Relaxed structures: CdHgSSe

In CdHgSSe, one S atom in 8 was replaced by P or Bi. All runs used one cell of 32 atoms, in which the atoms and the lattice relaxed.

P substituting for S in CdHgSSe (Pmm2), 1 in 8, spin-polarized, relaxed in PBEsol:
{"group": "Fmm2", "cell": {"a": 16.88, "b": 16.909, "c": 11.947}, "sites": [["Cd", "8d", 0.1242, 0, 0.1194], ["Cd", "8d", 0.1269, 0, 0.6188], ["Cd", "16e", 0.1236, 0.25, 0.1167], ["Hg", "8c", 0, 0.1166, 0.3924], ["Hg", "8c", 0, 0.1241, 0.8777], ["Hg", "16e", 0.247, 0.1253, 0.3805], ["P", "4a", 0, 0, 0.5109], ["S", "4a", 0, 0, 0.9996], ["S", "8b", 0.25, 0.25, 0.0013], ["S", "8c", 0, 0.2492, 0.997], ["S", "8d", 0.2486, 0, 0.0003], ["Se", "16e", 0.1223, 0.1257, 0.2481], ["Se", "16e", 0.1269, 0.1257, 0.7486]]}

Bi substituting for S in CdHgSSe (Pmm2), 1 in 8, relaxed in PBEsol:
{"group": "Fmm2", "cell": {"a": 17.145, "b": 17.181, "c": 11.881}, "sites": [["Bi", "4a", 0, 0, 0.4879], ["Cd", "8c", 0, 0.1211, 0.8772], ["Cd", "8c", 0, 0.1456, 0.3771], ["Cd", "16e", 0.2489, 0.1247, 0.883], ["Hg", "8d", 0.1192, 0, 0.1256], ["Hg", "8d", 0.1362, 0, 0.6148], ["Hg", "16e", 0.1274, 0.2495, 0.6198], ["S", "4a", 0, 0, 0.9982], ["S", "8b", 0.25, 0.25, 0.4974], ["S", "8c", 0, 0.2396, 0.0043], ["S", "8d", 0.2401, 0, 0.9983], ["Se", "16e", 0.1259, 0.125, 0.7502], ["Se", "16e", 0.1261, 0.1264, 0.2531]]}
